ScMn3Pt12 (P4/mmm)

This crystal was derived from ScMn3Pd12 (P4/mmm) by replacing Pd by Pt.

Method
The geometry is from PBEsol (VASP, 500 eV cutoff) under symmetry constraints. Values from the machine-learned potential MACE-MPA-0 follow a separate relaxation.

Computing times, on virtual CPUs of a shared Intel Xeon server
Method | k-points | One run
PBEsol (VASP) | 8×8×2 | not given
MACE-MPA-0 | n/a | under 1 s on 1 CPU
PBEsol+DMFT (w2dynamics) | 10×10×2 | 14 min on 16 CPUs
One run is the wall time to compute the 16-atom cell from scratch, at fixed geometry with those k-points, plus any analysis of its bands, orbitals and charges, which differs between methods. DMFT's k-points and times are for primitive cells, which can have fewer atoms, and one run covers its bands and all the iterations of its loop.

The formation energy's elemental references include antiferromagnetic fcc Mn. The density of states is a broadened average over interpolated bands, and can be 20% or more from the value at the Fermi level itself. Bulk ScMn3Pt12 was computed with parallel spins. At its relaxed geometry under PBEsol, one antiparallel start ends about 40 meV per magnetic atom higher, and no other order was tried.

Structure
The crystal is tetragonal (P4/mmm). Its primitive cell in extended XYZ format, in Å:
16
Lattice="3.891 0 0 0 3.891 0 0 0 15.5659" pbc="T T T"
Sc 0 0 0
Mn 0 0 7.783
Mn 0 0 3.938
Mn 0 0 11.628
Pt 1.946 1.946 0
Pt 1.946 1.946 7.783
Pt 1.946 1.946 3.932
Pt 1.946 1.946 11.633
Pt 0 1.946 2.01
Pt 0 1.946 13.556
Pt 1.946 0 2.01
Pt 1.946 0 13.556
Pt 0 1.946 5.861
Pt 0 1.946 9.705
Pt 1.946 0 5.861
Pt 1.946 0 9.705

Properties
Formation energy (eV/atom): PBEsol gives −0.504, MACE-MPA-0 gives −0.548
Spin moment per atom (μB): PBEsol gives 0.76
Volume per atom (Å³): PBEsol gives 14.73, MACE-MPA-0 gives 15.43
Bulk modulus (GPa): MACE-MPA-0 gives 223
Density of states within 0.4 eV of E_F (states/eV per atom): PBEsol gives 0.75

It has no band gap in PBEsol, and the states at the Fermi level are mainly Pt d. Dynamical mean-field theory (PBEsol+DMFT in w2dynamics; U = 6 eV and J = 0.76 eV on Mn d) describes the paramagnet at 600 K. Such results depend on U and J. The paramagnet is a metal whose carriers scatter off the localised d electrons of Mn, so no mass enhancement is given. It has unscreened d moments of up to 3.9 μB.

Stability
At 0 K, MACE-MPA-0 finds no imaginary vibration in a supercell of 64 atoms.